Crystal record: Ga5PBi2Sb2 (R3m)

This crystal was modelled from Ga5PAs2Sb2 (R3m; itself made from GaAs by substitution) by replacing As by Bi.

Method
Structure relaxed by r2SCAN in our DFT code. Relaxed separately: PBEsol (our DFT code) and the machine-learned potential PET-OMAD-S.

Computing times, on virtual CPUs of a shared AMD EPYC server
Method | k-points | One run
r2SCAN (our DFT code) | 9×9×9 | 2.5 min on 2 CPUs
r2SCAN (VASP) | 9×9×9 | not given
PBEsol (our DFT code) | 9×9×9 | 2.9 min on 1 CPU
TASK (VASP) | 9×9×9 | not given
r2SCAN+D4 (our DFT code) | 9×9×9 | 1.7 min on 2 CPUs
HSE06 (our DFT code) | 9×9×9 | 1.8 min on 16 CPUs
PET-OMAD-S | n/a | under 1 s on 1 CPU
One run is the wall time to compute the 10-atom cell from scratch, at fixed geometry with those k-points, plus any analysis of its bands, orbitals and charges, which differs between methods.

The formation energy's elemental references include orthorhombic P. The density of states is a broadened average over interpolated bands, and can be 20% or more from the value at the Fermi level itself.

Structure
data_Ga5PBi2Sb2
_symmetry_space_group_name_H-M 'R3m'
_symmetry_Int_Tables_number 160
_cell_length_a 4.307
_cell_length_b 4.307
_cell_length_c 52.801
_cell_angle_alpha 90
_cell_angle_beta 90
_cell_angle_gamma 120
loop_
_atom_site_label
_atom_site_fract_x
_atom_site_fract_y
_atom_site_fract_z
P1 0 0 0.0504
Ga1 0 0 0.0057
Ga2 0 0 0.3959
Ga3 0 0 0.7967
Ga4 0 0 0.2008
Ga5 0 0 0.6014
Bi1 0 0 0.8485
Bi2 0 0 0.6531
Sb1 0 0 0.4465
Sb2 0 0 0.251

Properties
Formation energy (eV/atom): r2SCAN gives −0.135, PBEsol gives −0.042, PET-OMAD-S gives −0.047
Volume per atom (Å³): r2SCAN gives 28.27, PBEsol gives 27.99, PET-OMAD-S gives 27.89
Bulk modulus (GPa): PET-OMAD-S gives 48
Density of states at E_F (states/eV per atom): r2SCAN gives 0.06, PBEsol gives 0.09

It has no band gap in r2SCAN. It has none in HSE06 either.

Stability
At 0 K, PET-OMAD-S finds no imaginary vibration in a supercell of 40 atoms.